NbW3Si8 (Pmmm)

NbW3Si8 was modelled from TaW3Si8 (Pmmm; itself made from WSi2 by substitution) by replacing Ta by Nb.

The geometry is from r2SCAN (our DFT code, 500 eV cutoff) under symmetry constraints. Values from the hybrid HSE06 (our DFT code) and PBEsol (our DFT code) follow a separate relaxation.

Computing times, on virtual CPUs of a shared AMD EPYC server
Method | k-points | One run
r2SCAN (our DFT code) | 9×5×4 | 56 s on 1 CPU
PBEsol (our DFT code) | 9×5×4 | 25 s on 1 CPU
MS-PBEl (VASP) | 9×5×4 | not given
SCAN (VASP) | 9×5×4 | not given
HSE12s (our DFT code) | 9×5×4 | 56 s on 4 CPUs
HSE06 (our DFT code) | 9×5×4 | 48 s on 4 CPUs
One run is the wall time to compute the 12-atom cell from scratch, at fixed geometry with those k-points, plus any analysis of its bands, orbitals and charges, which differs between methods.

The resistivity is only the part that phonons cause in a perfect, ordered crystal, by the Boltzmann equation with harmonic phonons and no thermal expansion. In tests, half of 74 compounds measured 1.1 to 2 times r2SCAN's value, or 1.2 to 2.1 times PBEsol's, in part from their defects. A quarter measured more, carbides often several times as much, and a few about a third less than was computed. Spin-orbit coupling is left out, and can matter with W: in tests with Ta, W, Re, Ir and Pt, leaving it out put the resistivity 4 to 36% low. The mean over directions is the inverse of the mean conductivity, and is near a polycrystal's value. HSE06 tends to make a metal's bands too wide and its moments too large, so a GGA is often nearer to measurement.

data_NbW3Si8
_symmetry_space_group_name_H-M 'Pmmm'
_symmetry_Int_Tables_number 47
_cell_length_a 3.225
_cell_length_b 6.448
_cell_length_c 7.901
_cell_angle_alpha 90
_cell_angle_beta 90
_cell_angle_gamma 90
loop_
_atom_site_label
_atom_site_fract_x
_atom_site_fract_y
_atom_site_fract_z
Si1 0 0 0.3348
Si2 0.5 0.2466 0.1675
Si3 0 0.5 0.3363
Nb1 0 0.5 0
W1 0 0 0
W2 0.5 0.2483 0.5

At 0 K, r2SCAN finds no imaginary vibration in a supercell of 192 atoms.

Method | Formation energy (eV/atom) | Volume per atom (Å³) | Resistivity from phonons at 300 K (mean over directions), in μΩ cm | Bulk modulus (GPa)
r2SCAN | −0.344 | 13.69 | 22.9 | n/a
HSE06 | −0.406 | 13.62 | n/a | 227
PBEsol | −0.484 | 13.61 | 21.8 | 219

It has no band gap in r2SCAN, and the states at the Fermi level are mainly W d and Nb d. It has none in HSE12s or HSE06 either.